Relaxed structures: LiBaP

In LiBaP, a fraction x of the Ba atoms was replaced by Sr. Every composition used one cell of 12 atoms with 4 of these sites, and the atoms and the lattice relaxed.

LiBaP (Cmcm), relaxed in PBEsol (VASP):
{"group": "Cmcm", "cell": {"a": 4.476, "b": 7.749, "c": 8.537}, "sites": [["Ba", "4a", 0, 0, 0], ["Li", "4c", 0, "1/3", 0.25], ["P", "4c", 0, 0.3333, 0.75]]}

LiBaP (Cmcm), relaxed in LDA (GPAW):
{"group": "Cmcm", "cell": {"a": 4.443, "b": 7.691, "c": 8.492}, "sites": [["Ba", "4a", 0, 0, 0], ["Li", "4c", 0, 0.3333, 0.25], ["P", "4c", 0, 0.3333, 0.75]]}

LiBaP (Cmcm), relaxed in optB88-vdW (CP2K):
{"group": "Cmcm", "cell": {"a": 4.52, "b": 7.826, "c": 8.783}, "sites": [["Ba", "4a", 0, 0, 0], ["Li", "4c", 0, 0.3333, 0.25], ["P", "4c", 0, 0.3333, 0.75]]}

Li4Ba3SrP4 (C2/m), relaxed in LDA (GPAW):
{"group": "C2/m", "cell": {"a": 18.308, "b": 4.409, "c": 7.644, "beta": 114.65}, "sites": [["Ba", "2d", 0, 0.5, 0.5], ["Ba", "4i", 0.2494, 0, 0.2481], ["Li", "4i", 0.1188, 0.5, 0.9536], ["Li", "4i", 0.1194, 0, 0.4501], ["P", "4i", 0.1201, 0.5, 0.2825], ["P", "4i", 0.1226, 0, 0.7932], ["Sr", "2a", 0, 0, 0]]}

Li2BaSrP2 (Imm2), relaxed in LDA (GPAW):
{"group": "Imm2", "cell": {"a": 4.373, "b": 16.341, "c": 7.59}, "sites": [["Ba", "4d", 0, 0.1254, 0.0009], ["Li", "2a", 0, 0, 0.3362], ["Li", "2b", 0, 0.5, 0.3285], ["Li", "4d", 0, 0.249, 0.6677], ["P", "2a", 0, 0, 0.6597], ["P", "2b", 0, 0.5, 0.675], ["P", "4d", 0, 0.2475, 0.3351], ["Sr", "4d", 0, 0.3758, 0.9967]]}

Li2BaSrP2 (Imm2), relaxed in optB88-vdW (CP2K):
{"group": "Imm2", "cell": {"a": 4.442, "b": 16.893, "c": 7.718}, "sites": [["Ba", "4d", 0, 0.3746, 0.0013], ["Li", "2a", 0, 0, 0.3276], ["Li", "2b", 0, 0.5, 0.3364], ["Li", "4d", 0, 0.2511, 0.6679], ["P", "2a", 0, 0, 0.6753], ["P", "2b", 0, 0.5, 0.6594], ["P", "4d", 0, 0.253, 0.3355], ["Sr", "4d", 0, 0.1242, 0.996]]}

Li4BaSr3P4 (C2/m), relaxed in LDA (GPAW):
{"group": "C2/m", "cell": {"a": 17.647, "b": 4.342, "c": 7.523, "beta": 115.2}, "sites": [["Ba", "2a", 0, 0, 0], ["Li", "4i", 0.1314, 0, 0.4659], ["Li", "4i", 0.1327, 0.5, 0.9642], ["P", "4i", 0.1285, 0, 0.7914], ["P", "4i", 0.13, 0.5, 0.3002], ["Sr", "2d", 0, 0.5, 0.5], ["Sr", "4i", 0.2495, 0.5, 0.7469]]}

LiSrP (Cmcm), relaxed in PBEsol (VASP):
{"group": "Cmcm", "cell": {"a": 4.346, "b": 7.525, "c": 7.913}, "sites": [["Li", "4c", 0, 0.3333, 0.25], ["P", "4c", 0, 0.3333, 0.75], ["Sr", "4a", 0, 0, 0]]}

LiSrP (Cmcm), relaxed in LDA (GPAW):
{"group": "Cmcm", "cell": {"a": 4.304, "b": 7.452, "c": 7.82}, "sites": [["Li", "4c", 0, 0.3333, 0.25], ["P", "4c", 0, 0.3333, 0.75], ["Sr", "4a", 0, 0, 0]]}

LiSrP (Cmcm), relaxed in optB88-vdW (CP2K):
{"group": "Cmcm", "cell": {"a": 4.37, "b": 7.566, "c": 8.07}, "sites": [["Li", "4c", 0, 0.3334, 0.25], ["P", "4c", 0, 0.3332, 0.75], ["Sr", "4a", 0, 0, 0]]}
